Trigonal ZnHg4S5 from first principles

ZnHg4S5 was built from MgHg4S5 (P3m1) by rearranging the Mg and Hg atoms into a pattern of space group P3m1, then replacing Mg by Zn.

We optimised the atoms and lattice with plane-wave r2SCAN in VASP, keeping the symmetry. We then ran the hybrid HSE06 (VASP) on the result. For comparison we relaxed it with PBEsol (Quantum ESPRESSO).

Computing times, on virtual CPUs of a shared Intel Xeon server
Method | k-points | One run
r2SCAN (VASP) | 9×9×1 | not given
r2SCAN (GPAW) | 9×9×1 | 47 min on 8 CPUs
PBEsol (Quantum ESPRESSO) | 9×9×1 | not given
HSE06 (VASP) | 8×8×1 | not given
One run is the wall time to compute the 20-atom cell from scratch, at fixed geometry with those k-points, plus any analysis of its bands, orbitals and charges, which differs between methods. HSE06 (VASP) takes its exact exchange from every second k-point along each axis.

Spin-orbit coupling is left out of the properties listed below, though the crystal holds Hg. The formation energy's elemental references include the S8 molecule.

The crystal is trigonal (P3m1). Its primitive cell in extended XYZ format, in Å:
20
Lattice="3.5556 2.0528 0 -3.5556 2.0528 0 0 0 33.983" pbc="T T T"
Zn 0 0 0.198
Zn -1.185 2.053 3.183
Hg 0 0 6.386
Hg 0 0 13.392
Hg 0 0 20.392
Hg 0 0 27.397
Hg -1.185 2.053 9.893
Hg -1.185 2.053 16.891
Hg -1.185 2.053 23.895
Hg -1.185 2.053 30.897
S 0 0 3.83
S 0 0 10.846
S 0 0 17.847
S 0 0 24.851
S 0 0 31.849
S -1.185 2.053 0.845
S -1.185 2.053 7.348
S -1.185 2.053 14.346
S -1.185 2.053 21.349
S -1.185 2.053 28.352

Zn has 4 S at 2.33 to 2.46 Å; Hg has 4 S at 2.54 to 2.56 Å.

Band gap (eV): r2SCAN gives 0.07, HSE06 gives 0.67, PBEsol gives 0.00
Formation energy (eV/atom): r2SCAN gives −0.323, PBEsol gives −0.282
Volume per atom (Å³): r2SCAN gives 24.80, PBEsol gives 24.17

The r2SCAN gap is so narrow that the bands may be crossed or inverted. In GPAW, r2SCAN gives a formation energy of −0.377 eV/atom.

At 0 K, the machine-learned potential PET-OMAD-S finds no imaginary vibration in a supercell of 80 atoms.